Relaxed structures: TiO2

Superlattices of TiO2 and SnO2 were built with (001) interfaces. Each has n planes of Ti and then n of Sn, and n was varied. Each stands free: its atoms and lattice relaxed, so the two kinds of layer share one in-plane lattice. The two pure crystals are given unstrained, in the same structure.

TiSnO4 (Cmmm), 1 + 1 superlattice, relaxed in PBEsol (VASP):
{"group": "Cmmm", "cell": {"a": 6.633, "b": 6.653, "c": 3.071}, "sites": [["O", "4g", 0.2041, 0.5, 0], ["O", "4j", 0, 0.1861, 0.5], ["Sn", "2c", 0, 0.5, 0.5], ["Ti", "2a", 0, 0, 0]]}

TiSnO4 (P-421m), 2 + 2 superlattice, relaxed in PBEsol (VASP):
{"group": "P-42_1m", "cell": {"a": 4.677, "c": 6.198}, "sites": [["O", "4e", 0.1906, 0.6906, 0.1368], ["O", "4e", 0.1996, 0.6996, 0.611], ["Sn", "2c", 0, 0.5, 0.8716], ["Ti", "2c", 0, 0.5, 0.3841]]}

TiSnO4 (Cmmm), 3 + 3 superlattice, relaxed in PBEsol (VASP):
{"group": "Cmmm", "cell": {"a": 6.614, "b": 6.62, "c": 9.285}, "sites": [["O", "4h", 0.1935, 0, 0.5], ["O", "4i", 0, 0.3063, 0], ["O", "8n", 0, 0.3003, 0.347], ["O", "8o", 0.1901, 0, 0.1787], ["Sn", "2a", 0, 0, 0], ["Sn", "4l", 0, 0.5, 0.1748], ["Ti", "2c", 0, 0.5, 0.5], ["Ti", "4k", 0, 0, 0.3437]]}

TiSnO4 (P-421m), 4 + 4 superlattice, relaxed in PBEsol (VASP):
{"group": "P-42_1m", "cell": {"a": 4.681, "c": 12.367}, "sites": [["O", "4e", 0.1903, 0.6903, 0.2003], ["O", "4e", 0.1934, 0.6934, 0.9345], ["O", "4e", 0.194, 0.694, 0.4404], ["O", "4e", 0.1995, 0.6995, 0.6733], ["Sn", "2c", 0, 0.5, 0.067], ["Sn", "2c", 0, 0.5, 0.8032], ["Ti", "2c", 0, 0.5, 0.3238], ["Ti", "2c", 0, 0.5, 0.5582]]}
